Relaxed structures: Nb3WMo2

Films of Nb3WMo2 with (100) faces were cut to different thicknesses. Each has the bulk's composition, and bare surfaces. Indices refer to the conventional cell of the ordered crystal (Cmmm). The in-plane lattice was held at the bulk's, and all atoms relaxed.

The (100) surface of Nb3WMo2 (Cmmm), 4.5 Å film, relaxed in r2SCAN:
12
Lattice="13.7304 0 0 0 3.215 0 0 0 15.2591" pbc="T T F"
Nb 0 1.607 6.219
Nb 2.485 0 6.41
Nb 11.245 0 6.41
Mo 4.689 1.607 6.757
Mo 9.042 1.607 6.757
W 6.865 0 7.003
W 0 0 8.256
Mo 2.176 1.607 8.502
Mo 11.554 1.607 8.502
Nb 4.38 0 8.849
Nb 9.35 0 8.849
Nb 6.865 1.607 9.04

The (100) surface of Nb3WMo2 (Cmmm), 4.5 Å film, relaxed in PBEsol:
12
Lattice="13.6036 0 0 0 3.1918 0 0 0 15.2591" pbc="T T F"
Nb 0 1.596 6.274
Nb 2.426 0 6.433
Nb 11.177 0 6.433
Mo 4.634 1.596 6.741
Mo 8.97 1.596 6.741
W 6.802 0 6.934
W 0 0 8.325
Mo 2.168 1.596 8.518
Mo 11.435 1.596 8.518
Nb 4.375 0 8.826
Nb 9.228 0 8.826
Nb 6.802 1.596 8.985

The (100) surface of Nb3WMo2 (Cmmm), 6.8 Å film, relaxed in r2SCAN:
18
Lattice="13.7304 0 0 0 3.215 0 0 0 17.5181" pbc="T T F"
Nb 2.348 0 6.536
W 6.865 0 6.544
Nb 11.382 0 6.536
Nb 0 1.607 6.519
Mo 4.658 1.607 6.536
Mo 9.073 1.607 6.536
W 0 0 8.759
Nb 4.572 0 8.759
Nb 9.158 0 8.759
Mo 2.287 1.607 8.759
Nb 6.865 1.607 8.759
Mo 11.443 1.607 8.759
Nb 2.348 0 10.982
W 6.865 0 10.974
Nb 11.382 0 10.982
Nb 0 1.607 10.999
Mo 4.658 1.607 10.982
Mo 9.073 1.607 10.982

The (100) surface of Nb3WMo2 (Cmmm), 6.8 Å film, relaxed in PBEsol:
18
Lattice="13.6036 0 0 0 3.1918 0 0 0 17.5181" pbc="T T F"
Nb 2.324 0 6.546
Nb 11.279 0 6.546
Nb 0 1.596 6.532
W 6.802 0 6.557
Mo 4.602 1.596 6.554
Mo 9.001 1.596 6.554
W 0 0 8.759
Nb 4.53 0 8.759
Nb 9.073 0 8.759
Mo 2.266 1.596 8.759
Nb 6.802 1.596 8.759
Mo 11.338 1.596 8.759
Nb 2.324 0 10.972
W 6.802 0 10.961
Nb 11.279 0 10.972
Nb 0 1.596 10.986
Mo 4.602 1.596 10.964
Mo 9.001 1.596 10.964

The (100) surface of Nb3WMo2 (Cmmm), 9.0 Å film, relaxed in r2SCAN:
24
Lattice="13.7304 0 0 0 3.215 0 0 0 19.7771" pbc="T T F"
Nb 2.434 0 6.524
Nb 11.297 0 6.524
Nb 0 1.607 6.455
W 6.865 0 6.646
Mo 4.726 1.607 6.584
Mo 9.005 1.607 6.584
W 0 0 8.603
Mo 2.297 1.607 8.672
Mo 11.433 1.607 8.672
Nb 4.584 0 8.808
Nb 9.146 0 8.808
Nb 6.865 1.607 8.879
Nb 0 1.607 10.898
Nb 2.281 0 10.969
Nb 11.449 0 10.969
Mo 4.568 1.607 11.106
Mo 9.162 1.607 11.106
W 6.865 0 11.174
W 0 0 13.131
Mo 2.14 1.607 13.193
Mo 11.591 1.607 13.193
Nb 4.431 0 13.253
Nb 9.299 0 13.253
Nb 6.865 1.607 13.323

The (100) surface of Nb3WMo2 (Cmmm), 9.0 Å film, relaxed in PBEsol:
24
Lattice="13.6036 0 0 0 3.1918 0 0 0 19.7771" pbc="T T F"
Nb 2.393 0 6.54
Nb 11.211 0 6.54
Nb 0 1.596 6.479
Mo 4.66 1.596 6.605
Mo 8.943 1.596 6.605
W 6.802 0 6.654
W 0 0 8.626
Mo 2.272 1.596 8.687
Mo 11.332 1.596 8.687
Nb 4.537 0 8.808
Nb 9.067 0 8.808
Nb 6.802 1.596 8.87
Nb 0 1.596 10.907
Nb 2.265 0 10.969
Nb 11.339 0 10.969
Mo 4.53 1.596 11.091
Mo 9.074 1.596 11.091
W 6.802 0 11.151
W 0 0 13.123
Nb 4.409 0 13.238
Nb 9.195 0 13.238
Mo 2.142 1.596 13.172
Mo 11.462 1.596 13.172
Nb 6.802 1.596 13.298
